Relaxed structures: Ti2CN

A uniaxial stress strained Ti2CN along [100]. Positive strain is tensile. The atoms and the rest of the lattice relaxed, so that the only stress is the imposed one.

Ti2CN (P4/mmm), -1% uniaxial strain along [100], relaxed in PBEsol (VASP):
{"group": "Pmmm", "cell": {"a": 2.974, "b": 3.012, "c": 4.255}, "sites": [["C", "1c", 0, 0, 0.5], ["N", "1f", 0.5, 0.5, 0], ["Ti", "1a", 0, 0, 0], ["Ti", "1h", 0.5, 0.5, 0.5]]}

Ti2CN (P4/mmm), +1% uniaxial strain along [100], relaxed in PBEsol (VASP):
{"group": "Pmmm", "cell": {"a": 2.996, "b": 3.034, "c": 4.242}, "sites": [["C", "1c", 0, 0, 0.5], ["N", "1f", 0.5, 0.5, 0], ["Ti", "1a", 0, 0, 0], ["Ti", "1h", 0.5, 0.5, 0.5]]}

Ti2CN (P4/mmm), +2% uniaxial strain along [100], relaxed in PBEsol (VASP):
{"group": "Pmmm", "cell": {"a": 2.989, "b": 3.064, "c": 4.235}, "sites": [["C", "1c", 0, 0, 0.5], ["N", "1f", 0.5, 0.5, 0], ["Ti", "1a", 0, 0, 0], ["Ti", "1h", 0.5, 0.5, 0.5]]}

Ti2CN (P4/mmm), +2% uniaxial strain along [100], other dimensions held, relaxed in PBEsol (VASP):
{"group": "Pmmm", "cell": {"a": 3.004, "b": 3.064, "c": 4.249}, "sites": [["C", "1c", 0, 0, 0.5], ["N", "1f", 0.5, 0.5, 0], ["Ti", "1a", 0, 0, 0], ["Ti", "1h", 0.5, 0.5, 0.5]]}
